Relaxed structures: Cu2TiTe3

The amount of I in a sheet of Cu2TiTe3 was varied, by putting it in place of one Te atom (next to 3 Cu and 2 Ti) in cells of 36, 24 and 12 atoms. In each cell the atoms and the in-plane lattice relaxed.

A sheet of Cu2TiTe3, relaxed in r2SCAN:
12
Lattice="3.8743 0 0 0 11.2114 0 0 0 16.742" pbc="T T F"
Te 2.906 6.248 6.52
Te 0.969 2.717 6.639
Te 0.969 10.033 6.638
Cu 0.969 7.648 7.641
Ti 0.969 4.866 8.137
Cu 0.969 0.721 8.387
Cu 2.906 2.602 8.355
Ti 2.906 9.669 8.605
Cu 2.906 6.887 9.101
Te 2.906 0.606 10.103
Te 2.906 4.501 10.104
Te 0.969 8.286 10.222

A sheet of Cu2TiTe3, relaxed in PBEsol:
12
Lattice="3.7485 0 0 0 10.9654 0 0 0 16.742" pbc="T T F"
Te 2.811 6.115 6.51
Te 0.937 2.655 6.606
Te 0.937 9.858 6.574
Cu 0.937 7.52 7.628
Ti 0.937 4.773 8.171
Cu 0.937 0.707 8.374
Cu 2.811 2.543 8.367
Ti 2.811 9.443 8.571
Cu 2.811 6.696 9.114
Te 2.811 0.595 10.136
Te 2.811 4.357 10.168
Te 0.937 8.1 10.232

A sheet of Cu2TiTe3, relaxed in HSE06:
12
Lattice="3.8792 0 0 0 11.3296 0 0 0 16.742" pbc="T T F"
Te 0.97 2.779 6.647
Te 2.909 6.252 6.555
Te 0.97 10.134 6.638
Cu 0.97 7.729 7.606
Ti 0.97 4.889 8.143
Cu 0.97 0.725 8.366
Cu 2.909 2.633 8.376
Ti 2.909 9.799 8.599
Cu 2.909 6.959 9.136
Te 2.909 0.579 10.095
Te 2.909 4.554 10.104
Te 0.97 8.436 10.187

I substituting for Te (next to 3 Cu and 2 Ti) in a sheet of Cu2TiTe3, 5.56% I, relaxed in r2SCAN:
36
Lattice="11.6586 0 0 0 11.2262 0 0 0 16.742" pbc="T T F"
Te 2.903 6.283 6.548
Te 6.801 6.252 6.513
Te 10.699 6.283 6.548
Te 0.972 2.693 6.645
Te 4.86 2.734 6.635
Te 8.742 2.734 6.635
Te 4.883 10.066 6.607
Te 8.719 10.066 6.607
Te 0.972 10.031 6.69
Cu 4.889 7.669 7.617
Cu 8.713 7.669 7.617
Cu 0.972 7.656 7.656
Ti 0.972 4.84 8.118
Ti 4.879 4.868 8.143
Ti 8.722 4.868 8.143
Cu 2.918 2.605 8.349
Cu 10.683 2.605 8.349
Cu 0.972 0.694 8.429
Cu 4.873 0.73 8.367
Cu 8.729 0.73 8.367
Cu 6.801 2.609 8.352
Ti 3.023 9.7 8.57
Ti 6.801 9.673 8.613
Ti 10.578 9.7 8.57
Cu 2.971 6.877 9.094
Cu 6.801 6.891 9.111
Cu 10.631 6.877 9.094
Te 2.943 0.603 10.091
Te 6.801 0.604 10.095
Te 10.659 0.603 10.091
Te 2.904 4.502 10.102
Te 6.801 4.497 10.114
Te 10.697 4.502 10.102
Te 4.859 8.287 10.227
Te 8.743 8.287 10.227
I 0.972 8.325 10.319

I substituting for Te (next to 3 Cu and 2 Ti) in a sheet of Cu2TiTe3, 5.56% I, relaxed in PBEsol:
36
Lattice="11.4123 0 0 0 10.9661 0 0 0 16.742" pbc="T T F"
Te 6.657 6.085 6.516
Te 0.951 2.621 6.615
Te 4.757 2.659 6.605
Te 8.558 2.659 6.605
Te 2.842 6.123 6.551
Te 10.472 6.123 6.551
Te 0.951 9.846 6.644
Te 4.776 9.859 6.572
Te 8.538 9.859 6.572
Cu 0.951 7.51 7.649
Cu 4.783 7.507 7.616
Cu 8.531 7.507 7.616
Ti 0.951 4.732 8.145
Ti 4.778 4.754 8.172
Ti 8.537 4.754 8.172
Cu 2.856 2.542 8.344
Cu 6.657 2.543 8.346
Cu 10.458 2.542 8.344
Cu 0.951 0.689 8.438
Cu 4.77 0.71 8.373
Cu 8.544 0.71 8.373
Ti 6.657 9.441 8.579
Ti 2.945 9.471 8.55
Ti 10.369 9.471 8.55
Cu 2.887 6.702 9.101
Cu 6.657 6.704 9.117
Cu 10.427 6.702 9.101
Te 2.885 0.603 10.125
Te 6.657 0.593 10.123
Te 10.429 0.603 10.125
Te 2.842 4.368 10.142
Te 10.472 4.368 10.142
Te 6.657 4.353 10.156
Te 4.756 8.101 10.222
Te 8.559 8.101 10.222
I 0.951 8.184 10.285

I substituting for Te (next to 3 Cu and 2 Ti) in a sheet of Cu2TiTe3, 5.56% I, relaxed in HSE06:
36
Lattice="11.6353 0 0 0 11.3487 0 0 0 16.742" pbc="T T F"
Te 4.853 2.797 6.642
Te 8.721 2.797 6.642
Te 2.901 6.284 6.58
Te 6.787 6.261 6.551
Te 10.673 6.284 6.58
Te 4.875 10.177 6.599
Te 8.699 10.177 6.599
Te 0.97 2.753 6.65
Te 0.97 10.138 6.679
Cu 0.97 7.742 7.598
Cu 4.878 7.762 7.582
Cu 8.697 7.762 7.582
Ti 0.97 4.868 8.126
Ti 4.867 4.895 8.153
Ti 8.707 4.895 8.153
Cu 4.87 0.737 8.347
Cu 8.705 0.737 8.347
Cu 0.97 0.689 8.412
Cu 2.913 2.632 8.372
Cu 6.787 2.64 8.382
Cu 10.662 2.632 8.372
Ti 3.024 9.83 8.559
Ti 6.787 9.803 8.607
Ti 10.551 9.83 8.559
Cu 2.97 6.948 9.135
Cu 10.605 6.948 9.135
Cu 6.787 6.968 9.151
Te 2.941 0.578 10.085
Te 6.787 0.581 10.097
Te 10.634 0.578 10.085
Te 2.898 4.553 10.107
Te 6.787 4.555 10.12
Te 10.677 4.553 10.107
Te 4.847 8.442 10.199
Te 8.727 8.442 10.199
I 0.97 8.463 10.265

I substituting for Te (next to 3 Cu and 2 Ti) in a sheet of Cu2TiTe3, 8.33% I, relaxed in r2SCAN:
24
Lattice="3.8917 11.2343 0 -7.7834 0 0 0 0 16.742" pbc="T T F"
Te -4.877 6.282 6.543
Te -0.961 6.282 6.543
Te -6.81 2.721 6.624
Te -2.919 10.085 6.593
Te -2.919 2.719 6.651
Te 0.973 10.043 6.678
Cu -2.919 7.683 7.605
Cu 0.973 7.663 7.636
Ti -2.919 4.858 8.144
Ti 0.973 4.854 8.121
Cu -4.87 2.606 8.347
Cu -0.967 2.606 8.347
Cu -6.81 0.73 8.366
Cu -2.919 0.704 8.415
Ti -1.058 9.702 8.579
Ti 3.004 9.702 8.579
Cu -4.816 6.88 9.097
Cu -1.021 6.88 9.097
Te -4.88 0.604 10.091
Te -0.958 0.604 10.091
Te -4.876 4.501 10.106
Te -0.961 4.501 10.106
Te -2.919 8.295 10.231
I 0.973 8.324 10.313

I substituting for Te (next to 3 Cu and 2 Ti) in a sheet of Cu2TiTe3, 8.33% I, relaxed in PBEsol:
24
Lattice="3.8164 10.9684 0 -7.6328 0 0 0 0 16.742" pbc="T T F"
Te -4.785 6.112 6.548
Te -0.94 6.112 6.548
Te -6.679 2.641 6.595
Te -2.862 2.651 6.621
Te 0.954 9.848 6.634
Te -2.862 9.869 6.566
Cu -2.862 7.51 7.608
Cu 0.954 7.507 7.633
Ti 0.954 4.736 8.147
Ti -2.862 4.745 8.178
Cu -4.775 2.543 8.339
Cu -0.949 2.543 8.339
Cu -6.679 0.71 8.376
Cu -2.862 0.694 8.422
Ti -1.022 9.469 8.555
Ti 2.931 9.469 8.555
Cu -4.744 6.702 9.103
Cu -0.981 6.702 9.103
Te -4.787 0.6 10.121
Te -0.937 0.6 10.121
Te -4.784 4.363 10.145
Te -0.941 4.363 10.145
Te -2.862 8.105 10.222
I 0.954 8.168 10.281

I substituting for Te (next to 3 Cu and 2 Ti) in a sheet of Cu2TiTe3, 8.33% I, relaxed in HSE06:
24
Lattice="3.8839 11.3566 0 -7.7679 0 0 0 0 16.742" pbc="T T F"
Te -6.797 2.788 6.631
Te -4.861 6.286 6.578
Te -0.965 6.286 6.578
Te -2.913 10.2 6.581
Te -2.913 2.779 6.659
Te 0.971 10.152 6.668
Cu -2.913 7.779 7.568
Cu 0.971 7.751 7.577
Ti 0.971 4.886 8.134
Ti -2.913 4.883 8.155
Cu -6.797 0.741 8.344
Cu -2.913 0.699 8.401
Cu -4.86 2.634 8.373
Cu -0.966 2.634 8.373
Ti -1.065 9.833 8.567
Ti 3.007 9.833 8.567
Cu -4.8 6.953 9.14
Cu -1.026 6.953 9.14
Te -4.874 0.58 10.088
Te -0.952 0.58 10.088
Te -4.866 4.553 10.113
Te -0.96 4.553 10.113
Te -2.913 8.45 10.204
I 0.971 8.461 10.262

I substituting for Te (next to 3 Cu and 2 Ti) in a sheet of Cu2TiTe3, 16.7% I, relaxed in r2SCAN:
12
Lattice="3.9005 0 0 0 11.2566 0 0 0 16.742" pbc="T T F"
Te 2.925 6.293 6.548
Te 0.975 2.71 6.625
Te 0.975 10.086 6.652
Cu 0.975 7.691 7.596
Ti 0.975 4.846 8.114
Cu 2.925 2.608 8.336
Cu 0.975 0.721 8.403
Ti 2.925 9.735 8.58
Cu 2.925 6.874 9.069
Te 2.925 0.618 10.096
Te 2.925 4.516 10.098
I 0.975 8.348 10.336

I substituting for Te (next to 3 Cu and 2 Ti) in a sheet of Cu2TiTe3, 16.7% I, relaxed in PBEsol:
12
Lattice="3.8267 0 0 0 10.9935 0 0 0 16.742" pbc="T T F"
Te 0.957 2.636 6.596
Te 2.87 6.121 6.555
Te 0.957 9.882 6.62
Cu 0.957 7.526 7.603
Ti 0.957 4.729 8.139
Cu 2.87 2.544 8.327
Cu 0.957 0.705 8.413
Ti 2.87 9.506 8.561
Cu 2.87 6.704 9.079
Te 2.87 0.613 10.126
Te 2.87 4.379 10.131
I 0.957 8.178 10.302

I substituting for Te (next to 3 Cu and 2 Ti) in a sheet of Cu2TiTe3, 16.7% I, relaxed in HSE06:
12
Lattice="3.8929 0 0 0 11.3688 0 0 0 16.742" pbc="T T F"
Te 2.92 6.314 6.603
Te 0.973 10.216 6.603
Te 0.973 2.787 6.654
Cu 0.973 7.805 7.507
Ti 0.973 4.877 8.15
Cu 0.973 0.709 8.385
Cu 2.92 2.628 8.382
Ti 2.92 9.845 8.533
Cu 2.92 6.94 9.143
Te 2.92 0.571 10.089
Te 2.92 4.549 10.127
I 0.973 8.454 10.275
